Relaxed structures: GaAl6P3As4

In GaAl6P3As4, every P atom was replaced by N or Sb. Each began in the structure of GaAl6P3As4, and the atoms and the lattice relaxed within its symmetry.

GaAl6P3As4 (C2/m), relaxed in SCAN+rVV10 (VASP):
{"group": "C2/m", "cell": {"a": 12.12, "b": 3.63, "c": 11.018, "beta": 95.01}, "sites": [["Al", "4i", 0.0826, 0.5, 0.798], ["Al", "4i", 0.1412, 0, 0.0632], ["Al", "4i", 0.21, 0.5, 0.3482], ["As", "4i", 0.0693, 0, 0.2773], ["As", "4i", 0.1472, 0.5, 0.5759], ["Ga", "2c", 0, 0, 0.5], ["P", "2b", 0, 0.5, 0], ["P", "4i", 0.2168, 0, 0.8622]]}

GaAl6P3As4 (C2/m), relaxed in r2SCAN (our DFT code):
{"group": "C2/m", "cell": {"a": 12.157, "b": 3.647, "c": 11.051, "beta": 95.27}, "sites": [["Al", "4i", 0.0815, 0.5, 0.7977], ["Al", "4i", 0.1413, 0, 0.064], ["Al", "4i", 0.2115, 0.5, 0.3482], ["As", "4i", 0.0704, 0, 0.2779], ["As", "4i", 0.1462, 0.5, 0.5757], ["Ga", "2c", 0, 0, 0.5], ["P", "2b", 0, 0.5, 0], ["P", "4i", 0.2156, 0, 0.8626]]}

GaAl6P3As4 (C2/m), relaxed in HSE06 (our DFT code):
{"group": "C2/m", "cell": {"a": 12.12, "b": 3.635, "c": 11.052, "beta": 95.02}, "sites": [["Al", "4i", 0.0828, 0.5, 0.7986], ["Al", "4i", 0.1408, 0, 0.0637], ["Al", "4i", 0.2107, 0.5, 0.3473], ["As", "4i", 0.0693, 0, 0.2781], ["As", "4i", 0.1468, 0.5, 0.576], ["Ga", "2c", 0, 0, 0.5], ["P", "2b", 0, 0.5, 0], ["P", "4i", 0.2165, 0, 0.863]]}

GaAl6P3As4 (C2/m), relaxed in LDA (CP2K):
{"group": "C2/m", "cell": {"a": 12.076, "b": 3.607, "c": 10.936, "beta": 95.04}, "sites": [["Al", "4i", 0.0823, 0.5, 0.7976], ["Al", "4i", 0.1413, 0, 0.0635], ["Al", "4i", 0.2105, 0.5, 0.3483], ["As", "4i", 0.0685, 0, 0.2778], ["As", "4i", 0.1473, 0.5, 0.5751], ["Ga", "2c", 0, 0, 0.5], ["P", "2b", 0, 0.5, 0], ["P", "4i", 0.2174, 0, 0.8619]]}

GaAl6N3As4 (C2/m), relaxed in r2SCAN (our DFT code):
{"group": "C2/m", "cell": {"a": 12.906, "b": 3.343, "c": 10.148, "beta": 95.02}, "sites": [["Al", "4i", 0.0574, 0.5, 0.2012], ["Al", "4i", 0.1019, 0, 0.99], ["Al", "4i", 0.2427, 0, 0.3033], ["As", "4i", 0.1232, 0, 0.7605], ["As", "4i", 0.1374, 0.5, 0.4435], ["Ga", "2c", 0, 0, 0.5], ["N", "2b", 0, 0.5, 0], ["N", "4i", 0.1317, 0, 0.1683]]}

GaAl6N3As4 (C2/m), relaxed in HSE06 (our DFT code):
{"group": "C2/m", "cell": {"a": 12.928, "b": 3.329, "c": 10.13, "beta": 95.0}, "sites": [["Al", "4i", 0.0559, 0.5, 0.2032], ["Al", "4i", 0.1012, 0, 0.9909], ["Al", "4i", 0.2417, 0, 0.3028], ["As", "4i", 0.1239, 0, 0.7611], ["As", "4i", 0.1391, 0.5, 0.4466], ["Ga", "2c", 0, 0, 0.5], ["N", "2b", 0, 0.5, 0], ["N", "4i", 0.1302, 0, 0.1696]]}

GaAl6Sb3As4 (C2/m), relaxed in SCAN+rVV10 (VASP):
{"group": "C2/m", "cell": {"a": 12.793, "b": 3.767, "c": 11.863, "beta": 92.8}, "sites": [["Al", "4i", 0.0462, 0.5, 0.7517], ["Al", "4i", 0.149, 0, 0.0897], ["Al", "4i", 0.2201, 0.5, 0.3726], ["As", "4i", 0.0866, 0, 0.2884], ["As", "4i", 0.1469, 0.5, 0.5728], ["Ga", "2c", 0, 0, 0.5], ["Sb", "2b", 0, 0.5, 0], ["Sb", "4i", 0.192, 0, 0.8589]]}

GaAl6Sb3As4 (C2/m), relaxed in HSE06 (our DFT code):
{"group": "C2/m", "cell": {"a": 12.815, "b": 3.766, "c": 11.893, "beta": 92.88}, "sites": [["Al", "4i", 0.0457, 0.5, 0.7515], ["Al", "4i", 0.1493, 0, 0.0901], ["Al", "4i", 0.2212, 0.5, 0.3722], ["As", "4i", 0.0874, 0, 0.2887], ["As", "4i", 0.1455, 0.5, 0.572], ["Ga", "2c", 0, 0, 0.5], ["Sb", "2b", 0, 0.5, 0], ["Sb", "4i", 0.191, 0, 0.8601]]}

GaAl6Sb3As4 (C2/m), relaxed in LDA (CP2K):
{"group": "C2/m", "cell": {"a": 12.665, "b": 3.752, "c": 11.755, "beta": 92.87}, "sites": [["Al", "4i", 0.0461, 0.5, 0.7538], ["Al", "4i", 0.1484, 0, 0.0884], ["Al", "4i", 0.2216, 0.5, 0.3713], ["As", "4i", 0.0871, 0, 0.2898], ["As", "4i", 0.1443, 0.5, 0.5707], ["Ga", "2c", 0, 0, 0.5], ["Sb", "2b", 0, 0.5, 0], ["Sb", "4i", 0.1939, 0, 0.8568]]}
